Crystal record: Hf2Ta2CN3 (P3m1)

This crystal was modelled from Hf2Zr2CN3 (P3m1; itself made from ZrN by substitution) by replacing Zr by Ta.

Method
We optimised the atoms and lattice with plane-wave r2SCAN, keeping the symmetry. For comparison we relaxed it with PBEsol.

Computing times, on virtual CPUs of a shared AMD EPYC server
Method | k-points | One run
r2SCAN | 15×15×4 | 90 s on 1 CPU
PBEsol | 15×15×4 | 64 s on 1 CPU
r2SCAN+SOC | 15×15×4 | 2.3 min on 2 CPUs
HSE06 | 12×12×3 | 60 s on 6 CPUs
HISS | 12×12×3 | 60 s on 6 CPUs
One run is the wall time to compute the 8-atom cell from scratch, at fixed geometry with those k-points, plus any analysis of its bands, orbitals and charges, which differs between methods.

The formation energy's elemental references include diamond-cubic C. The resistivity is only the part that phonons cause in a perfect, ordered crystal, by the Boltzmann equation with harmonic phonons and no thermal expansion. In tests, half of 74 compounds measured 1.1 to 2 times r2SCAN's value, or 1.2 to 2.1 times PBEsol's, in part from their defects. A quarter measured more, carbides often several times as much, and a few about a third less than was computed. Spin-orbit coupling is left out, and can matter with Hf or Ta: in tests with Ta, W, Re, Ir and Pt, leaving it out put the resistivity 4 to 36% low. With a mean free path under about 3 nm a real metal's resistivity begins to saturate. That is left out, and may be why PBEsol puts titanium's and vanadium's about 25% high. Vanadium's is 60% high in r2SCAN, which makes its coupling too strong. The mean over directions is the inverse of the mean conductivity, and is near a polycrystal's value.

Structure
data_Hf2Ta2CN3
_symmetry_space_group_name_H-M 'P3m1'
_symmetry_Int_Tables_number 156
_cell_length_a 3.076
_cell_length_b 3.076
_cell_length_c 10.966
_cell_angle_alpha 90
_cell_angle_beta 90
_cell_angle_gamma 120
loop_
_atom_site_label
_atom_site_fract_x
_atom_site_fract_y
_atom_site_fract_z
C1 0 0 0.5056
N1 0 0 0.9944
N2 0 0 0.2475
N3 0 0 0.7533
Ta1 0.6667 0.3333 0.8746
Ta2 0.3333 0.6667 0.6204
Hf1 0.6667 0.3333 0.3777
Hf2 0.3333 0.6667 0.1266

Properties
Property | Method and value
Formation energy (eV/atom) | r2SCAN gives −1.353, PBEsol gives −1.339
Volume per atom (Å³) | r2SCAN gives 11.23, PBEsol gives 11.05
Resistivity from phonons at 300 K (mean over directions), in μΩ cm | r2SCAN gives 64.2, PBEsol gives 41.7
Bulk modulus (GPa) | PBEsol gives 307

It has no band gap in r2SCAN, and the states at the Fermi level are mainly Hf d and Ta d. It has none in HSE06 or HISS either.

Stability
At 0 K, r2SCAN finds no imaginary vibration in a supercell of 400 atoms.